Relaxed structures: Pd7Sn

In Pd7Sn, every Pd atom was replaced by Co or Zn. Each began in the structure of Pd7Sn, and the atoms and the lattice relaxed within its symmetry.

Pd7Sn (Fm-3m), relaxed in PBEsol (VASP):
{"group": "Fm-3m", "cell": {"a": 7.847}, "sites": [["Pd", "4a", 0, 0, 0], ["Pd", "24d", 0, 0.25, 0.25], ["Sn", "4b", 0, 0, 0.5]]}

Pd7Sn (Fm-3m), relaxed in OFR2 (VASP):
{"group": "Fm-3m", "cell": {"a": 7.86}, "sites": [["Pd", "4a", 0, 0, 0], ["Pd", "24d", 0, 0.25, 0.25], ["Sn", "4b", 0, 0, 0.5]]}

Co7Sn (Fm-3m), spin-polarized, relaxed in OFR2 (VASP):
{"group": "Fm-3m", "cell": {"a": 7.174}, "sites": [["Co", "4a", 0, 0, 0], ["Co", "24d", 0, 0.25, 0.25], ["Sn", "4b", 0, 0, 0.5]]}

Zn7Sn (Fm-3m), unstable to distortion according to a learned potential, relaxed in r2SCAN (VASP):
{"group": "Fm-3m", "cell": {"a": 8.023}, "sites": [["Sn", "4b", 0, 0, 0.5], ["Zn", "4a", 0, 0, 0], ["Zn", "24d", 0, 0.25, 0.25]]}

Zn7Sn (Fm-3m), unstable to distortion according to a learned potential, relaxed in PBEsol (VASP):
{"group": "Fm-3m", "cell": {"a": 7.987}, "sites": [["Sn", "4b", 0, 0, 0.5], ["Zn", "4a", 0, 0, 0], ["Zn", "24d", 0, 0.25, 0.25]]}

Zn7Sn (Fm-3m), unstable to distortion according to a learned potential, relaxed in OFR2 (VASP):
{"group": "Fm-3m", "cell": {"a": 7.974}, "sites": [["Sn", "4b", 0, 0, 0.5], ["Zn", "4a", 0, 0, 0], ["Zn", "24d", 0, 0.25, 0.25]]}

Co7Sn (Fm-3m), held on the lattice of Pd7Sn, spin-polarized, relaxed in r2SCAN (VASP):
{"group": "Fm-3m", "cell": {"a": 7.918}, "sites": [["Co", "4a", 0, 0, 0], ["Co", "24d", 0, 0.25, 0.25], ["Sn", "4b", 0, 0, 0.5]]}

Co7Sn (Fm-3m), held on the lattice of Pd7Sn, spin-polarized, relaxed in PBEsol (VASP):
{"group": "Fm-3m", "cell": {"a": 7.847}, "sites": [["Co", "4a", 0, 0, 0], ["Co", "24d", 0, 0.25, 0.25], ["Sn", "4b", 0, 0, 0.5]]}

Co7Sn (Fm-3m), held on the lattice of Pd7Sn, spin-polarized, relaxed in OFR2 (VASP):
{"group": "Fm-3m", "cell": {"a": 7.86}, "sites": [["Co", "4a", 0, 0, 0], ["Co", "24d", 0, 0.25, 0.25], ["Sn", "4b", 0, 0, 0.5]]}
